Relaxed structures: Ba2IrO4

A uniaxial stress strained Ba2IrO4 along [100]. Positive strain is tensile. Indices refer to the conventional cell of the ordered crystal (I4/mmm). The atoms and the rest of the lattice relaxed, so that the only stress is the imposed one.

Ba2IrO4 (I4/mmm), relaxed in LDA (our DFT code):
{"group": "I4/mmm", "cell": {"a": 3.946, "c": 13.061}, "sites": [["Ba", "4e", 0, 0, 0.3543], ["Ir", "2a", 0, 0, 0], ["O", "4c", 0, 0.5, 0], ["O", "4e", 0, 0, 0.1555]]}

Ba2IrO4 (I4/mmm), relaxed in PBE (VASP):
{"group": "I4/mmm", "cell": {"a": 4.048, "c": 13.392}, "sites": [["Ba", "4e", 0, 0, 0.3549], ["Ir", "2a", 0, 0, 0], ["O", "4c", 0, 0.5, 0], ["O", "4e", 0, 0, 0.1555]]}

Ba2IrO4 (I4/mmm), -1.5% uniaxial strain along [100], relaxed in LDA (our DFT code):
{"group": "Immm", "cell": {"a": 3.887, "b": 3.976, "c": 13.093}, "sites": [["Ba", "4i", 0, 0, 0.3541], ["Ir", "2a", 0, 0, 0], ["O", "2b", 0, 0.5, 0.5], ["O", "2d", 0, 0.5, 0], ["O", "4i", 0, 0, 0.1554]]}

Ba2IrO4 (I4/mmm), +1.5% uniaxial strain along [100], relaxed in LDA (our DFT code):
{"group": "Immm", "cell": {"a": 3.919, "b": 4.005, "c": 13.034}, "sites": [["Ba", "4i", 0, 0, 0.3543], ["Ir", "2a", 0, 0, 0], ["O", "2b", 0, 0.5, 0.5], ["O", "2d", 0, 0.5, 0], ["O", "4i", 0, 0, 0.1557]]}

Ba2IrO4 (I4/mmm), +3% uniaxial strain along [100], relaxed in LDA (our DFT code):
{"group": "Immm", "cell": {"a": 3.893, "b": 4.065, "c": 13.009}, "sites": [["Ba", "4i", 0, 0, 0.3543], ["Ir", "2a", 0, 0, 0], ["O", "2b", 0, 0.5, 0.5], ["O", "2d", 0, 0.5, 0], ["O", "4i", 0, 0, 0.156]]}

Ba2IrO4 (I4/mmm), +3% uniaxial strain along [100], relaxed in PBE (VASP):
{"group": "Immm", "cell": {"a": 3.986, "b": 4.169, "c": 13.341}, "sites": [["Ba", "4i", 0, 0, 0.3549], ["Ir", "2a", 0, 0, 0], ["O", "2b", 0, 0.5, 0.5], ["O", "2d", 0, 0.5, 0], ["O", "4i", 0, 0, 0.1559]]}

Ba2IrO4 (I4/mmm), +3% uniaxial strain along [100], relaxed in r2SCAN (VASP):
{"group": "Immm", "cell": {"a": 3.968, "b": 4.145, "c": 13.295}, "sites": [["Ba", "4i", 0, 0, 0.3549], ["Ir", "2a", 0, 0, 0], ["O", "2b", 0, 0.5, 0.5], ["O", "2d", 0, 0.5, 0], ["O", "4i", 0, 0, 0.1555]]}

Ba2IrO4 (I4/mmm), +3% uniaxial strain along [100], other dimensions held, relaxed in LDA (our DFT code):
{"group": "Immm", "cell": {"a": 3.946, "b": 4.065, "c": 13.06}, "sites": [["Ba", "4i", 0, 0, 0.3549], ["Ir", "2a", 0, 0, 0], ["O", "2b", 0, 0.5, 0.5], ["O", "2d", 0, 0.5, 0], ["O", "4i", 0, 0, 0.1554]]}
